Relaxed structures: TiNiSb

Films of TiNiSb with (110) faces were cut to different thicknesses. Each has the bulk's composition, and bare surfaces. The in-plane lattice was held at the bulk's, and all atoms relaxed.

TiNiSb (F-43m), relaxed in r2SCAN:
{"group": "F-43m", "cell": {"a": 5.91}, "sites": [["Ni", "4c", 0.25, 0.25, 0.25], ["Sb", "4b", 0, 0, 0.5], ["Ti", "4a", 0, 0, 0]]}

The (110) surface of TiNiSb (F-43m), 6.2 Å film, relaxed in r2SCAN:
9
Lattice="5.9104 0 0 0 4.1793 0 0 0 17.1519" pbc="T T F"
Sb 0.05 2.09 6.326
Ni 4.41 0 6.641
Ti 3 2.09 6.59
Sb 2.885 0 8.576
Ti 5.863 0 8.576
Ni 1.451 2.09 8.576
Ni 4.41 0 10.511
Ti 3 2.09 10.562
Sb 0.05 2.09 10.826

The (110) surface of TiNiSb (F-43m), 6.2 Å film, relaxed in PBEsol:
9
Lattice="5.8717 0 0 0 4.1519 0 0 0 17.1519" pbc="T T F"
Sb 0.056 2.076 6.335
Ni 4.382 0 6.642
Ti 2.985 2.076 6.615
Sb 2.86 0 8.576
Ti 5.818 0 8.576
Ni 1.43 2.076 8.576
Ni 4.382 0 10.51
Ti 2.985 2.076 10.537
Sb 0.056 2.076 10.817

The (110) surface of TiNiSb (F-43m), 8.3 Å film, relaxed in r2SCAN:
12
Lattice="5.9104 0 0 0 4.1793 0 0 0 19.2279" pbc="T T F"
Sb 0.054 2.09 6.285
Ti 3.003 2.09 6.575
Ni 4.417 0 6.658
Ti 5.898 0 8.517
Sb 2.909 0 8.605
Ni 1.451 2.09 8.566
Sb 5.864 2.09 10.623
Ni 4.406 0 10.662
Ti 2.943 2.09 10.711
Ni 1.461 2.09 12.57
Ti 0.048 0 12.653
Sb 3.009 0 12.943

The (110) surface of TiNiSb (F-43m), 8.3 Å film, relaxed in PBEsol:
12
Lattice="5.8717 0 0 0 4.1519 0 0 0 19.2279" pbc="T T F"
Sb 0.059 2.076 6.3
Ti 2.987 2.076 6.607
Ni 4.386 0 6.667
Ti 5.857 0 8.528
Sb 2.888 0 8.617
Ni 1.438 2.076 8.563
Sb 5.824 2.076 10.61
Ni 4.374 0 10.665
Ti 2.921 2.076 10.7
Ti 0.051 0 12.621
Ni 1.45 2.076 12.561
Sb 2.995 0 12.928

The (110) surface of TiNiSb (F-43m), 10.4 Å film, relaxed in r2SCAN:
15
Lattice="5.9104 0 0 0 4.1793 0 0 0 21.3039" pbc="T T F"
Sb 0.067 2.09 6.285
Ni 4.434 0 6.645
Ti 3.012 2.09 6.575
Ti 5.893 0 8.517
Sb 2.908 0 8.569
Ni 1.447 2.09 8.576
Ni 4.407 0 10.652
Ti 2.95 2.09 10.652
Sb 5.883 2.09 10.652
Sb 2.908 0 12.734
Ni 1.447 2.09 12.728
Ti 5.893 0 12.787
Ni 4.434 0 14.659
Ti 3.012 2.09 14.729
Sb 0.067 2.09 15.019

The (110) surface of TiNiSb (F-43m), 10.4 Å film, relaxed in PBEsol:
15
Lattice="5.8717 0 0 0 4.1519 0 0 0 21.3039" pbc="T T F"
Sb 0.07 2.076 6.306
Ti 2.994 2.076 6.616
Ni 4.401 0 6.659
Ti 5.85 0 8.532
Sb 2.887 0 8.591
Ni 1.433 2.076 8.581
Ni 4.385 0 10.652
Ti 2.936 2.076 10.652
Sb 5.85 2.076 10.652
Sb 2.887 0 12.713
Ni 1.433 2.076 12.723
Ti 5.85 0 12.772
Ni 4.401 0 14.645
Ti 2.994 2.076 14.687
Sb 0.07 2.076 14.997

The (110) surface of TiNiSb (F-43m), 12.5 Å film, relaxed in r2SCAN:
18
Lattice="5.9104 0 0 0 4.1793 0 0 0 23.3798" pbc="T T F"
Sb 0.075 2.09 6.276
Ni 4.442 0 6.64
Ti 3.019 2.09 6.575
Ti 5.895 0 8.51
Sb 2.912 0 8.565
Ni 1.453 2.09 8.563
Sb 5.884 2.09 10.625
Ni 4.407 0 10.651
Ti 2.942 2.09 10.652
Ti 5.898 0 12.727
Ni 1.452 2.09 12.728
Sb 2.928 0 12.755
Ni 4.409 0 14.817
Sb 5.868 2.09 14.814
Ti 2.94 2.09 14.87
Ni 1.487 2.09 16.74
Ti 0.064 0 16.805
Sb 3.03 0 17.104

The (110) surface of TiNiSb (F-43m), 12.5 Å film, relaxed in PBEsol:
18
Lattice="5.8717 0 0 0 4.1519 0 0 0 23.3798" pbc="T T F"
Sb 0.077 2.076 6.304
Ti 3.001 2.076 6.625
Ni 4.408 0 6.662
Ti 5.851 0 8.531
Sb 2.891 0 8.594
Ni 1.437 2.076 8.575
Sb 5.85 2.076 10.633
Ni 4.384 0 10.661
Ti 2.928 2.076 10.655
Sb 2.914 0 12.747
Ti 5.864 0 12.725
Ni 1.449 2.076 12.719
Ni 4.373 0 14.805
Ti 2.915 2.076 14.849
Sb 5.827 2.076 14.785
Ni 1.472 2.076 16.718
Ti 0.065 0 16.755
Sb 3.013 0 17.075
